Relaxed structures: Zn2HfO4

Films of Zn2HfO4 with (010) faces were cut to different thicknesses. Each has the bulk's composition, and bare surfaces. Indices refer to the conventional cell of the ordered crystal (Pbam). The in-plane lattice was held at the bulk's, and all atoms relaxed.

The (010) surface of Zn2HfO4 (Pbam), 4.8 Å film, relaxed in r2SCAN (VASP):
7
Lattice="3.2464 0 0 0 5.2271 0 0 0 16.3689" pbc="T T F"
O 0 4.062 6.685
Zn 1.623 5.013 6.714
O 1.623 1.596 7.327
Hf 0 2.614 8.184
O 1.623 3.631 9.042
Zn 1.623 0.214 9.655
O 0 1.165 9.683

The (010) surface of Zn2HfO4 (Pbam), 4.8 Å film, relaxed in PBEsol (VASP):
7
Lattice="3.244 0 0 0 5.2196 0 0 0 16.3689" pbc="T T F"
O 0 4.061 6.688
Zn 1.622 5.008 6.734
O 1.622 1.606 7.317
Hf 0 2.61 8.184
O 1.622 3.614 9.051
Zn 1.622 0.211 9.635
O 0 1.159 9.681

The (010) surface of Zn2HfO4 (Pbam), 9.6 Å film, relaxed in r2SCAN (VASP):
14
Lattice="3.2464 0 0 0 5.2271 0 0 0 21.1699" pbc="T T F"
Zn 1.623 5.152 6.827
O 0 4.224 6.86
O 1.623 1.796 7.128
Hf 0 2.587 8.119
O 1.623 3.446 9.254
O 0 1.009 9.411
Zn 1.623 0.081 9.97
Zn 1.623 2.695 11.2
O 0 3.622 11.759
O 1.623 0.833 11.915
Hf 0 5.2 13.051
O 1.623 4.41 14.042
O 0 1.61 14.31
Zn 1.623 2.539 14.343

The (010) surface of Zn2HfO4 (Pbam), 9.6 Å film, relaxed in PBEsol (VASP):
14
Lattice="3.244 0 0 0 5.2196 0 0 0 21.1699" pbc="T T F"
O 0 4.224 6.87
Zn 1.622 5.153 6.855
O 1.622 1.808 7.126
Hf 0 2.584 8.125
O 1.622 3.431 9.267
O 0 0.991 9.396
Zn 1.622 0.078 9.965
Zn 1.622 2.687 11.205
O 0 3.601 11.774
O 1.622 0.821 11.903
Hf 0 5.194 13.045
O 1.622 4.418 14.043
O 0 1.614 14.3
Zn 1.622 2.543 14.315

The (010) surface of Zn2HfO4 (Pbam), 14.4 Å film, relaxed in r2SCAN (VASP):
21
Lattice="3.2464 0 0 0 5.2271 0 0 0 25.971" pbc="T T F"
Zn 1.623 5.127 6.809
O 0 4.196 6.859
O 1.623 1.771 7.108
Hf 0 2.551 8.11
O 1.623 3.386 9.263
O 0 0.952 9.37
Zn 1.623 0.035 9.913
Zn 1.623 2.673 11.247
O 0 3.601 11.769
O 1.623 0.774 11.861
Hf 0 0 12.986
O 1.623 4.453 14.11
O 0 1.626 14.202
Zn 1.623 2.554 14.724
Zn 1.623 5.192 16.058
O 0 4.275 16.601
O 1.623 1.841 16.708
Hf 0 2.676 17.861
O 1.623 3.456 18.863
O 0 1.031 19.112
Zn 1.623 0.1 19.162

The (010) surface of Zn2HfO4 (Pbam), 14.4 Å film, relaxed in PBEsol (VASP):
21
Lattice="3.244 0 0 0 5.2196 0 0 0 25.971" pbc="T T F"
Zn 1.622 5.108 6.849
O 0 4.177 6.872
O 1.622 1.764 7.116
Hf 0 2.533 8.122
O 1.622 3.359 9.28
O 0 0.922 9.366
Zn 1.622 0.019 9.919
Zn 1.622 2.665 11.255
O 0 3.585 11.783
O 1.622 0.766 11.859
Hf 0 0 12.986
O 1.622 4.453 14.112
O 0 1.634 14.188
Zn 1.622 2.554 14.716
Zn 1.622 5.201 16.052
O 0 4.297 16.605
O 1.622 1.86 16.691
Hf 0 2.687 17.849
O 1.622 3.455 18.855
Zn 1.622 0.112 19.122
O 0 1.043 19.099
